Relaxed structures: Sc2Ni2Zn

Films of Sc2Ni2Zn with (010) faces were cut to different thicknesses. Each has the bulk's composition, and bare surfaces. Indices refer to the conventional cell of the ordered crystal (Immm). The in-plane lattice was held at the bulk's, and all atoms relaxed.

Sc2Ni2Zn (Immm), relaxed in r2SCAN+rVV10:
{"group": "Immm", "cell": {"a": 4.065, "b": 5.125, "c": 7.435}, "sites": [["Ni", "4g", 0, 0.2713, 0], ["Sc", "4i", 0, 0, 0.2959], ["Zn", "2b", 0, 0.5, 0.5]]}

The (010) surface of Sc2Ni2Zn (Immm), 5.1 Å film, relaxed in r2SCAN:
10
Lattice="7.4637 0 0 0 4.0778 0 0 0 17.8923" pbc="T T F"
Ni 0 0 6.704
Sc 1.564 2.039 7.633
Sc 5.9 2.039 7.633
Zn 3.732 0 7.765
Ni 0 0 8.908
Ni 3.732 2.039 8.984
Zn 0 2.039 10.127
Sc 2.168 0 10.26
Sc 5.296 0 10.26
Ni 3.732 2.039 11.188

The (010) surface of Sc2Ni2Zn (Immm), 5.1 Å film, relaxed in PBEsol:
10
Lattice="7.4039 0 0 0 4.056 0 0 0 17.8923" pbc="T T F"
Ni 0 0 6.716
Zn 3.702 0 7.739
Sc 1.538 2.028 7.652
Sc 5.866 2.028 7.652
Ni 0 0 8.926
Ni 3.702 2.028 8.967
Sc 2.164 0 10.241
Sc 5.24 0 10.241
Zn 0 2.028 10.153
Ni 3.702 2.028 11.177

The (010) surface of Sc2Ni2Zn (Immm), 5.1 Å film, relaxed in r2SCAN+rVV10:
10
Lattice="7.4358 0 0 0 4.0653 0 0 0 17.8923" pbc="T T F"
Ni 0 0 6.699
Sc 1.562 2.033 7.629
Sc 5.874 2.033 7.629
Zn 3.718 0 7.769
Ni 0 0 8.9
Ni 3.718 2.033 8.992
Zn 0 2.033 10.123
Sc 2.156 0 10.263
Sc 5.279 0 10.263
Ni 3.718 2.033 11.193

The (010) surface of Sc2Ni2Zn (Immm), 7.7 Å film, relaxed in r2SCAN:
15
Lattice="7.4637 0 0 0 4.0778 0 0 0 20.4434" pbc="T T F"
Ni 0 0 6.693
Sc 1.574 2.039 7.618
Sc 5.89 2.039 7.618
Zn 3.732 0 7.762
Ni 0 0 8.879
Ni 3.732 2.039 9.04
Sc 2.198 0 10.222
Sc 5.265 0 10.222
Zn 0 2.039 10.222
Ni 3.732 2.039 11.404
Ni 0 0 11.565
Zn 3.732 0 12.681
Sc 1.574 2.039 12.825
Sc 5.89 2.039 12.825
Ni 0 0 13.75

The (010) surface of Sc2Ni2Zn (Immm), 7.7 Å film, relaxed in PBEsol:
15
Lattice="7.4039 0 0 0 4.056 0 0 0 20.4434" pbc="T T F"
Ni 0 0 6.703
Sc 1.55 2.028 7.637
Sc 5.854 2.028 7.637
Zn 3.702 0 7.755
Ni 0 0 8.894
Ni 3.702 2.028 9.042
Sc 2.186 0 10.222
Sc 5.218 0 10.222
Zn 0 2.028 10.222
Ni 3.702 2.028 11.402
Ni 0 0 11.549
Zn 3.702 0 12.688
Sc 1.55 2.028 12.807
Sc 5.854 2.028 12.807
Ni 0 0 13.74

The (010) surface of Sc2Ni2Zn (Immm), 7.7 Å film, relaxed in r2SCAN+rVV10:
15
Lattice="7.4358 0 0 0 4.0653 0 0 0 20.4434" pbc="T T F"
Ni 0 0 6.698
Sc 1.571 2.033 7.618
Sc 5.865 2.033 7.618
Zn 3.718 0 7.763
Ni 0 0 8.881
Ni 3.718 2.033 9.044
Sc 2.19 0 10.222
Sc 5.245 0 10.222
Zn 0 2.033 10.222
Ni 3.718 2.033 11.399
Ni 0 0 11.563
Zn 3.718 0 12.68
Sc 1.571 2.033 12.825
Sc 5.865 2.033 12.825
Ni 0 0 13.746

The (010) surface of Sc2Ni2Zn (Immm), 10.2 Å film, relaxed in r2SCAN:
20
Lattice="7.4637 0 0 0 4.0778 0 0 0 22.9945" pbc="T T F"
Ni 0 0 6.666
Sc 1.563 2.039 7.618
Sc 5.9 2.039 7.618
Zn 3.732 0 7.747
Ni 0 0 8.859
Ni 3.732 2.039 9.045
Sc 2.194 0 10.219
Sc 5.269 0 10.219
Zn 0 2.039 10.213
Ni 3.732 2.039 11.389
Ni 0 0 11.606
Zn 3.732 0 12.782
Sc 1.538 2.039 12.775
Sc 5.926 2.039 12.775
Ni 0 0 13.95
Ni 3.732 2.039 14.136
Zn 0 2.039 15.247
Sc 2.168 0 15.376
Sc 5.295 0 15.376
Ni 3.732 2.039 16.328

The (010) surface of Sc2Ni2Zn (Immm), 10.2 Å film, relaxed in PBEsol:
20
Lattice="7.4039 0 0 0 4.056 0 0 0 22.9945" pbc="T T F"
Ni 0 0 6.69
Sc 1.541 2.028 7.647
Sc 5.863 2.028 7.647
Zn 3.702 0 7.75
Ni 0 0 8.887
Ni 3.702 2.028 9.052
Sc 2.183 0 10.226
Sc 5.221 0 10.226
Zn 0 2.028 10.225
Ni 3.702 2.028 11.392
Ni 0 0 11.603
Zn 3.702 0 12.769
Sc 1.519 2.028 12.768
Sc 5.885 2.028 12.768
Ni 0 0 13.942
Ni 3.702 2.028 14.107
Zn 0 2.028 15.244
Sc 2.161 0 15.348
Sc 5.243 0 15.348
Ni 3.702 2.028 16.304

The (010) surface of Sc2Ni2Zn (Immm), 10.2 Å film, relaxed in r2SCAN+rVV10:
20
Lattice="7.4358 0 0 0 4.0653 0 0 0 22.9945" pbc="T T F"
Ni 0 0 6.673
Sc 1.56 2.033 7.622
Sc 5.875 2.033 7.622
Zn 3.718 0 7.752
Ni 0 0 8.864
Ni 3.718 2.033 9.055
Sc 2.187 0 10.222
Sc 5.249 0 10.222
Zn 0 2.033 10.214
Ni 3.718 2.033 11.392
Ni 0 0 11.602
Zn 3.718 0 12.781
Sc 1.531 2.033 12.772
Sc 5.905 2.033 12.772
Ni 0 0 13.94
Ni 3.718 2.033 14.131
Zn 0 2.033 15.242
Sc 2.157 0 15.372
Sc 5.278 0 15.372
Ni 3.718 2.033 16.321
